Relaxed structures: Sc2CN

Films of Sc2CN with (110) faces were cut to different thicknesses. Each has the bulk's composition, and bare surfaces. Indices refer to the conventional cell of the ordered crystal (P4/mmm). On the cubic axes of the simpler crystal in which C and N aren't told apart, (110) is of the type {100}. The in-plane lattice was held at the bulk's, and all atoms relaxed.

The (110) surface of Sc2CN (P4/mmm), 4.6 Å film, relaxed in PBE:
8
Lattice="4.5907 0 0 0 4.5982 0 0 0 15.3021" pbc="T T F"
Sc 0 0 6.462
N 2.295 0 6.553
C 0 2.299 6.554
Sc 2.295 2.299 6.618
C 0 0 8.748
Sc 2.295 0 8.684
N 2.295 2.299 8.749
Sc 0 2.299 8.84

The (110) surface of Sc2CN (P4/mmm), 6.9 Å film, relaxed in PBE:
12
Lattice="4.5907 0 0 0 4.5982 0 0 0 17.6041" pbc="T T F"
Sc 0 0 6.478
N 2.295 0 6.546
C 0 2.299 6.54
Sc 2.295 2.299 6.624
C 0 0 8.802
Sc 2.295 0 8.802
Sc 0 2.299 8.802
N 2.295 2.299 8.802
Sc 2.295 2.299 10.98
Sc 0 0 11.126
N 2.295 0 11.059
C 0 2.299 11.064

The (110) surface of Sc2CN (P4/mmm), 9.2 Å film, relaxed in PBE:
16
Lattice="4.5907 0 0 0 4.5982 0 0 0 19.9062" pbc="T T F"
Sc 0 0 6.469
N 2.295 0 6.543
C 0 2.299 6.542
Sc 2.295 2.299 6.627
C 0 0 8.795
Sc 2.295 0 8.799
Sc 0 2.299 8.815
N 2.295 2.299 8.792
Sc 0 0 11.091
N 2.295 0 11.114
C 0 2.299 11.112
Sc 2.295 2.299 11.107
Sc 2.295 0 13.279
C 0 0 13.364
Sc 0 2.299 13.438
N 2.295 2.299 13.364

The (110) surface of Sc2CN (P4/mmm), 11.5 Å film, relaxed in PBE:
20
Lattice="4.5907 0 0 0 4.5982 0 0 0 22.2082" pbc="T T F"
Sc 0 0 6.47
C 0 2.299 6.527
N 2.295 0 6.555
Sc 2.295 2.299 6.626
C 0 0 8.801
Sc 2.295 0 8.805
Sc 0 2.299 8.805
N 2.295 2.299 8.791
Sc 0 0 11.104
N 2.295 0 11.104
C 0 2.299 11.104
Sc 2.295 2.299 11.104
C 0 0 13.407
Sc 2.295 0 13.403
Sc 0 2.299 13.404
N 2.295 2.299 13.417
Sc 2.295 2.299 15.582
Sc 0 0 15.739
N 2.295 0 15.654
C 0 2.299 15.681
